Relaxed structures: Ta2NbMoC3

In Ta2NbMoC3, one Ta atom in 8 (3-fold site) was replaced by Mn or Zr. All runs used one cell of 28 atoms, in which the atoms and the lattice relaxed.

Ta2NbMoC3 (R3m), relaxed in r2SCAN:
{"group": "R3m", "cell": {"a": 3.098, "c": 30.481}, "sites": [["C", "3a", 0, 0, 0.0029], ["C", "3a", 0, 0, 0.498], ["C", "3a", 0, 0, 0.9168], ["Mo", "3a", 0, 0, 0.6262], ["Nb", "3a", 0, 0, 0.7899], ["Ta", "3a", 0, 0, 0.2056], ["Ta", "3a", 0, 0, 0.3756]]}

Ta2NbMoC3 (R3m), relaxed in PBEsol:
{"group": "R3m", "cell": {"a": 3.08, "c": 30.294}, "sites": [["C", "3a", 0, 0, 0.0025], ["C", "3a", 0, 0, 0.4976], ["C", "3a", 0, 0, 0.9171], ["Mo", "3a", 0, 0, 0.6264], ["Nb", "3a", 0, 0, 0.79], ["Ta", "3a", 0, 0, 0.2058], ["Ta", "3a", 0, 0, 0.3756]]}

Ta2NbMoC3 (R3m), relaxed in r2SCAN+rVV10:
{"group": "R3m", "cell": {"a": 3.092, "c": 30.429}, "sites": [["C", "3a", 0, 0, 0.0029], ["C", "3a", 0, 0, 0.498], ["C", "3a", 0, 0, 0.9168], ["Mo", "3a", 0, 0, 0.6263], ["Nb", "3a", 0, 0, 0.7898], ["Ta", "3a", 0, 0, 0.2056], ["Ta", "3a", 0, 0, 0.3757]]}

Ta2NbMoC3 (R3m), relaxed in HSE06:
{"group": "R3m", "cell": {"a": 3.084, "c": 30.35}, "sites": [["C", "3a", 0, 0, 0.0828], ["C", "3a", 0, 0, 0.5022], ["C", "3a", 0, 0, 0.9975], ["Mo", "3a", 0, 0, 0.3737], ["Nb", "3a", 0, 0, 0.2099], ["Ta", "3a", 0, 0, 0.6245], ["Ta", "3a", 0, 0, 0.7944]]}

Mn substituting for Ta (3-fold site) in Ta2NbMoC3 (R3m), 1 in 8, spin-polarized, relaxed in r2SCAN:
{"group": "R3m", "cell": {"a": 6.168, "c": 30.467}, "sites": [["C", "3a", 0, 0, 0.0829], ["C", "3a", 0, 0, 0.5024], ["C", "3a", 0, 0, 0.9972], ["C", "9b", 0.0004, 0.5002, 0.083], ["C", "9b", 0.002, 0.501, 0.5021], ["C", "9b", 0.168, 0.3361, 0.3302], ["Mn", "3a", 0, 0, 0.6234], ["Mo", "3a", 0, 0, 0.3749], ["Mo", "9b", 0.0008, 0.5004, 0.3733], ["Nb", "3a", 0, 0, 0.2105], ["Nb", "9b", 0.0005, 0.5003, 0.2104], ["Ta", "3a", 0, 0, 0.7936], ["Ta", "9b", 0.1668, 0.3336, 0.1279], ["Ta", "9b", 0.1679, 0.3357, 0.9581]]}

Mn substituting for Ta (3-fold site) in Ta2NbMoC3 (R3m), 1 in 8, spin-polarized, relaxed in PBEsol:
{"group": "R3m", "cell": {"a": 6.125, "c": 30.229}, "sites": [["C", "3a", 0, 0, 0.4173], ["C", "3a", 0, 0, 0.5025], ["C", "3a", 0, 0, 0.9971], ["C", "9b", 0.0075, 0.5038, 0.5036], ["C", "9b", 0.167, 0.334, 0.7507], ["C", "9b", 0.1677, 0.3354, 0.3307], ["Mn", "3a", 0, 0, 0.8746], ["Mo", "3a", 0, 0, 0.1256], ["Mo", "9b", 0.1672, 0.3345, 0.4602], ["Nb", "3a", 0, 0, 0.2898], ["Nb", "9b", 0.1672, 0.3344, 0.6226], ["Ta", "3a", 0, 0, 0.7064], ["Ta", "9b", 0.002, 0.501, 0.8755], ["Ta", "9b", 0.1667, 0.3333, 0.0389]]}

Mn substituting for Ta (3-fold site) in Ta2NbMoC3 (R3m), 1 in 8, spin-polarized, relaxed in r2SCAN+rVV10:
{"group": "R3m", "cell": {"a": 6.156, "c": 30.409}, "sites": [["C", "3a", 0, 0, 0.4171], ["C", "3a", 0, 0, 0.5028], ["C", "3a", 0, 0, 0.9976], ["C", "9b", 0.0032, 0.5016, 0.5032], ["C", "9b", 0.1669, 0.3338, 0.7503], ["C", "9b", 0.1677, 0.3354, 0.3312], ["Mn", "3a", 0, 0, 0.8766], ["Mo", "3a", 0, 0, 0.1252], ["Mo", "9b", 0.1671, 0.3341, 0.46], ["Nb", "3a", 0, 0, 0.2895], ["Nb", "9b", 0.167, 0.334, 0.6228], ["Ta", "3a", 0, 0, 0.7064], ["Ta", "9b", 0.0003, 0.5001, 0.7055], ["Ta", "9b", 0.0023, 0.5012, 0.8754]]}

Mn substituting for Ta (3-fold site) in Ta2NbMoC3 (R3m), 1 in 8, spin-polarized, relaxed in HSE06:
{"group": "R3m", "cell": {"a": 6.146, "c": 30.389}, "sites": [["C", "3a", 0, 0, 0.0826], ["C", "3a", 0, 0, 0.5024], ["C", "3a", 0, 0, 0.998], ["C", "9b", 0.0001, 0.5001, 0.9978], ["C", "9b", 0.0002, 0.5001, 0.0827], ["C", "9b", 0.002, 0.501, 0.5021], ["Mn", "3a", 0, 0, 0.6221], ["Mo", "3a", 0, 0, 0.375], ["Mo", "9b", 0.0001, 0.5, 0.3734], ["Nb", "3a", 0, 0, 0.2103], ["Nb", "9b", 0.1669, 0.3338, 0.5431], ["Ta", "3a", 0, 0, 0.7935], ["Ta", "9b", 0.1669, 0.3338, 0.1279], ["Ta", "9b", 0.1678, 0.3356, 0.9584]]}

Zr substituting for Ta (3-fold site) in Ta2NbMoC3 (R3m), 1 in 8, relaxed in r2SCAN:
{"group": "R3m", "cell": {"a": 6.221, "c": 30.571}, "sites": [["C", "3a", 0, 0, 0.0029], ["C", "3a", 0, 0, 0.4982], ["C", "3a", 0, 0, 0.9168], ["C", "9b", 0.0003, 0.5001, 0.9167], ["C", "9b", 0.0007, 0.5004, 0.4985], ["C", "9b", 0.1702, 0.3404, 0.3351], ["Mo", "3a", 0, 0, 0.6256], ["Mo", "9b", 0.0013, 0.5006, 0.6261], ["Nb", "3a", 0, 0, 0.7894], ["Nb", "9b", 0.0031, 0.5015, 0.7909], ["Ta", "3a", 0, 0, 0.2061], ["Ta", "9b", 0.0005, 0.5002, 0.2057], ["Ta", "9b", 0.1667, 0.3334, 0.7084], ["Zr", "3a", 0, 0, 0.377]]}

Zr substituting for Ta (3-fold site) in Ta2NbMoC3 (R3m), 1 in 8, relaxed in PBEsol:
{"group": "R3m", "cell": {"a": 6.185, "c": 30.363}, "sites": [["C", "3a", 0, 0, 0.0024], ["C", "3a", 0, 0, 0.4978], ["C", "3a", 0, 0, 0.9171], ["C", "9b", 0.0004, 0.5002, 0.917], ["C", "9b", 0.0009, 0.5005, 0.4981], ["C", "9b", 0.1698, 0.3396, 0.3348], ["Mo", "3a", 0, 0, 0.6257], ["Mo", "9b", 0.0011, 0.5005, 0.6262], ["Nb", "3a", 0, 0, 0.7896], ["Nb", "9b", 0.0032, 0.5016, 0.791], ["Ta", "3a", 0, 0, 0.2061], ["Ta", "9b", 0.0005, 0.5003, 0.2058], ["Ta", "9b", 0.1667, 0.3334, 0.7084], ["Zr", "3a", 0, 0, 0.3769]]}

Zr substituting for Ta (3-fold site) in Ta2NbMoC3 (R3m), 1 in 8, relaxed in r2SCAN+rVV10:
{"group": "R3m", "cell": {"a": 6.209, "c": 30.514}, "sites": [["C", "3a", 0, 0, 0.0018], ["C", "3a", 0, 0, 0.4971], ["C", "3a", 0, 0, 0.5832], ["C", "9b", 0.007, 0.5035, 0.4983], ["C", "9b", 0.1668, 0.3336, 0.9167], ["C", "9b", 0.167, 0.3341, 0.3349], ["Mo", "3a", 0, 0, 0.8744], ["Mo", "9b", 0.1673, 0.3346, 0.2072], ["Nb", "3a", 0, 0, 0.7107], ["Nb", "9b", 0.1682, 0.3364, 0.0425], ["Ta", "3a", 0, 0, 0.2939], ["Ta", "9b", 0, 0.5, 0.1248], ["Ta", "9b", 0.1669, 0.3338, 0.6277], ["Zr", "3a", 0, 0, 0.123]]}

Zr substituting for Ta (3-fold site) in Ta2NbMoC3 (R3m), 1 in 8, relaxed in HSE06:
{"group": "R3m", "cell": {"a": 6.192, "c": 30.43}, "sites": [["C", "3a", 0, 0, 0.4172], ["C", "3a", 0, 0, 0.5026], ["C", "3a", 0, 0, 0.9981], ["C", "9b", 0.0002, 0.5001, 0.417], ["C", "9b", 0.0004, 0.5002, 0.9983], ["C", "9b", 0.1699, 0.3399, 0.8347], ["Mo", "3a", 0, 0, 0.1256], ["Mo", "9b", 0.0013, 0.5007, 0.1262], ["Nb", "3a", 0, 0, 0.2897], ["Nb", "9b", 0.0028, 0.5014, 0.2911], ["Ta", "3a", 0, 0, 0.7061], ["Ta", "9b", 0.0001, 0.5001, 0.875], ["Ta", "9b", 0.0006, 0.5003, 0.7056], ["Zr", "3a", 0, 0, 0.8768]]}
